Crystal record: FeGaO4 (I41md)

This crystal was modelled from FeAlO4 (I41md) by replacing Al by Ga.

r2SCAN: meta-GGA DFT (our DFT code), gave the structure
HSE06: hybrid DFT (our DFT code), relaxed for itself
PBEsol: plane-wave DFT (our DFT code), relaxed for itself
CHGNet 0.3.0: machine-learned potential, relaxed for itself

Computing times, on virtual CPUs of a shared AMD EPYC server
Method | k-points | One run
r2SCAN (our DFT code) | 8×8×8 | 3.8 min on 1 CPU
r2SCAN (VASP) | 8×8×8 | not given
PBEsol (our DFT code) | 8×8×8 | 2.6 min on 1 CPU
r2SCAN (our DFT code, second run) | 8×8×8 | 2.2 min on 1 CPU
HSE12s (our DFT code) | 5×5×5 | 2.9 min on 4 CPUs
HSE06 (our DFT code) | 8×8×8 | 1.7 min on 16 CPUs
CHGNet 0.3.0 | n/a | under 1 s on 1 CPU
PBEsol+DMFT (w2dynamics) | 8×8×8 | not given
One run is the wall time to compute the 12-atom cell from scratch, at fixed geometry with those k-points, plus any analysis of its bands, orbitals and charges, which differs between methods. DMFT's k-points and times are for primitive cells, which can have fewer atoms, and one run covers its bands and all the iterations of its loop.

The density of states is a broadened average over interpolated bands, and can be 20% or more from the value at the Fermi level itself. Bulk FeGaO4 was computed with one antiparallel order, which can lower its symmetry. At its relaxed geometry under PBEsol, the parallel order ends about 20 meV per magnetic atom higher, and no other order was tried.

The crystal is tetragonal (I41md). Its primitive cell in POSCAR format:
FeGaO4
1.0
-3.1327 3.1331 2.8952
3.1327 -3.1331 2.8952
3.1327 3.1331 -2.8952
O Ga Fe
8 2 2
Direct
0.5345 0.2281 0.3064
0.9782 0.1718 0.1936
0.9217 0.2281 0.6936
0.9782 0.7845 0.8064
0.0652 0.7584 0.3069
0.5083 0.7014 0.1932
0.4515 0.7584 0.6931
0.5083 0.3151 0.8068
0.2427 0.2427 0
0.9927 0.4927 0.5
0.7559 0.7559 0
0.5059 0.0059 0.5

Property | r2SCAN | HSE06 | PBEsol | CHGNet 0.3.0
Band gap (eV) | 0.12 | 0.66 | 0.00 | n/a
Formation energy (eV/atom) | −1.479 | −1.189 | −1.379 | n/a
Volume per atom (Å³) | 9.47 | 9.46 | 9.44 | 10.43
Bulk modulus (GPa) | n/a | n/a | n/a | 109
Density of states within 0.4 eV of E_F (states/eV per atom) | n/a | n/a | 0.34 | n/a

Dynamical mean-field theory (PBEsol+DMFT in w2dynamics; U = 7.2 eV and J = 0.82 eV on Fe d; a static U of 8 eV on O p) describes the paramagnet at 600 K. Such results depend on U and J, and a gap is typically 0.6 eV off. The paramagnet is an insulator, whose states are 24% Fe d just below the gap and 74% just above. It has a gap of about 1.2 eV and unscreened d moments of up to 2.8 μB.

At 0 K, CHGNet 0.3.0 finds no imaginary vibration at the zone centre.